Relaxed structures: Rh2ZnPdBi8

In Rh2ZnPdBi8, every Pd atom was replaced by Co, Ni, Pt or Au. Each began in the structure of Rh2ZnPdBi8, and the atoms and the lattice relaxed within its symmetry.

Rh2ZnPdBi8 (I4/mmm), relaxed in PBEsol (our DFT code):
{"group": "I4/mmm", "cell": {"a": 6.723, "c": 13.503}, "sites": [["Bi", "16m", 0.2465, 0.2465, 0.1297], ["Pd", "2a", 0, 0, 0], ["Rh", "4d", 0, 0.5, 0.25], ["Zn", "2b", 0, 0, 0.5]]}

Rh2ZnPdBi8 (I4/mmm), relaxed in HSE03 (our DFT code):
{"group": "I4/mmm", "cell": {"a": 6.757, "c": 13.624}, "sites": [["Bi", "16m", 0.246, 0.246, 0.1309], ["Pd", "2a", 0, 0, 0], ["Rh", "4d", 0, 0.5, 0.25], ["Zn", "2b", 0, 0, 0.5]]}

Rh2ZnCoBi8 (I4/mmm), relaxed in r2SCAN (VASP):
{"group": "I4/mmm", "cell": {"a": 6.741, "c": 13.368}, "sites": [["Bi", "16m", 0.2415, 0.2415, 0.1267], ["Co", "2a", 0, 0, 0], ["Rh", "4d", 0, 0.5, 0.25], ["Zn", "2b", 0, 0, 0.5]]}

Rh2ZnCoBi8 (I4/mmm), relaxed in HSE03 (our DFT code):
{"group": "I4/mmm", "cell": {"a": 6.718, "c": 13.317}, "sites": [["Bi", "16m", 0.2409, 0.2409, 0.127], ["Co", "2a", 0, 0, 0], ["Rh", "4d", 0, 0.5, 0.25], ["Zn", "2b", 0, 0, 0.5]]}

Rh2ZnCoBi8 (I4/mmm), relaxed in HSE06 (our DFT code):
{"group": "I4/mmm", "cell": {"a": 6.709, "c": 13.297}, "sites": [["Bi", "16m", 0.2409, 0.2409, 0.127], ["Co", "2a", 0, 0, 0], ["Rh", "4d", 0, 0.5, 0.25], ["Zn", "2b", 0, 0, 0.5]]}

Rh2ZnNiBi8 (I4/mmm), relaxed in r2SCAN (VASP):
{"group": "I4/mmm", "cell": {"a": 6.752, "c": 13.449}, "sites": [["Bi", "16m", 0.2431, 0.2431, 0.1279], ["Ni", "2a", 0, 0, 0], ["Rh", "4d", 0, 0.5, 0.25], ["Zn", "2b", 0, 0, 0.5]]}

Rh2ZnNiBi8 (I4/mmm), relaxed in HSE03 (our DFT code):
{"group": "I4/mmm", "cell": {"a": 6.732, "c": 13.42}, "sites": [["Bi", "16m", 0.2427, 0.2427, 0.1285], ["Ni", "2a", 0, 0, 0], ["Rh", "4d", 0, 0.5, 0.25], ["Zn", "2b", 0, 0, 0.5]]}

Rh2ZnNiBi8 (I4/mmm), relaxed in HSE06 (our DFT code):
{"group": "I4/mmm", "cell": {"a": 6.723, "c": 13.401}, "sites": [["Bi", "16m", 0.2427, 0.2427, 0.1286], ["Ni", "2a", 0, 0, 0], ["Rh", "4d", 0, 0.5, 0.25], ["Zn", "2b", 0, 0, 0.5]]}

Rh2ZnPtBi8 (I4/mmm), relaxed in r2SCAN (VASP):
{"group": "I4/mmm", "cell": {"a": 6.791, "c": 13.585}, "sites": [["Bi", "16m", 0.2462, 0.2462, 0.1295], ["Pt", "2a", 0, 0, 0], ["Rh", "4d", 0, 0.5, 0.25], ["Zn", "2b", 0, 0, 0.5]]}

Rh2ZnPtBi8 (I4/mmm), relaxed in HSE03 (our DFT code):
{"group": "I4/mmm", "cell": {"a": 6.768, "c": 13.558}, "sites": [["Bi", "16m", 0.2457, 0.2457, 0.1301], ["Pt", "2a", 0, 0, 0], ["Rh", "4d", 0, 0.5, 0.25], ["Zn", "2b", 0, 0, 0.5]]}

Rh2ZnPtBi8 (I4/mmm), relaxed in HSE06 (our DFT code):
{"group": "I4/mmm", "cell": {"a": 6.759, "c": 13.54}, "sites": [["Bi", "16m", 0.2457, 0.2457, 0.1301], ["Pt", "2a", 0, 0, 0], ["Rh", "4d", 0, 0.5, 0.25], ["Zn", "2b", 0, 0, 0.5]]}

Rh2ZnAuBi8 (I4/mmm), relaxed in r2SCAN (VASP):
{"group": "I4/mmm", "cell": {"a": 6.808, "c": 13.833}, "sites": [["Au", "2a", 0, 0, 0], ["Bi", "16m", 0.2499, 0.2499, 0.3681], ["Rh", "4d", 0, 0.5, 0.25], ["Zn", "2b", 0, 0, 0.5]]}

Rh2ZnAuBi8 (I4/mmm), relaxed in HSE03 (our DFT code):
{"group": "I4/mmm", "cell": {"a": 6.782, "c": 13.836}, "sites": [["Au", "2a", 0, 0, 0], ["Bi", "16m", 0.2498, 0.2498, 0.1326], ["Rh", "4d", 0, 0.5, 0.25], ["Zn", "2b", 0, 0, 0.5]]}

Rh2ZnAuBi8 (I4/mmm), relaxed in HSE06 (our DFT code):
{"group": "I4/mmm", "cell": {"a": 6.773, "c": 13.815}, "sites": [["Au", "2a", 0, 0, 0], ["Bi", "16m", 0.2497, 0.2497, 0.1326], ["Rh", "4d", 0, 0.5, 0.25], ["Zn", "2b", 0, 0, 0.5]]}
